Relaxed structures: NaSbF6

A uniaxial stress strained NaSbF6 along [110]. Positive strain is tensile. The atoms and the rest of the lattice relaxed, so that the only stress is the imposed one.

NaSbF6 (Fm-3m), -0.8% uniaxial strain along [110], relaxed in PBEsol (Quantum ESPRESSO):
{"group": "Immm", "cell": {"a": 5.912, "b": 5.996, "c": 8.429}, "sites": [["F", "4i", 0, 0, 0.2264], ["F", "8n", 0.2281, 0.2252, 0], ["Na", "2c", 0, 0, 0.5], ["Sb", "2a", 0, 0, 0]]}

NaSbF6 (Fm-3m), +0.8% uniaxial strain along [110], relaxed in PBEsol (Quantum ESPRESSO):
{"group": "Immm", "cell": {"a": 5.923, "b": 6.007, "c": 8.425}, "sites": [["F", "4i", 0, 0, 0.2265], ["F", "8n", 0.2277, 0.2249, 0], ["Na", "2c", 0, 0, 0.5], ["Sb", "2a", 0, 0, 0]]}

NaSbF6 (Fm-3m), +1.6% uniaxial strain along [110], relaxed in PBEsol (Quantum ESPRESSO):
{"group": "Immm", "cell": {"a": 5.891, "b": 6.055, "c": 8.424}, "sites": [["F", "4i", 0, 0, 0.2266], ["F", "8n", 0.2288, 0.2233, 0], ["Na", "2c", 0, 0, 0.5], ["Sb", "2a", 0, 0, 0]]}

NaSbF6 (Fm-3m), +1.6% uniaxial strain along [110], other dimensions held, relaxed in PBEsol (Quantum ESPRESSO):
{"group": "Immm", "cell": {"a": 5.959, "b": 6.055, "c": 8.428}, "sites": [["F", "4i", 0, 0, 0.2266], ["F", "8n", 0.2265, 0.2233, 0], ["Na", "2c", 0, 0, 0.5], ["Sb", "2a", 0, 0, 0]]}
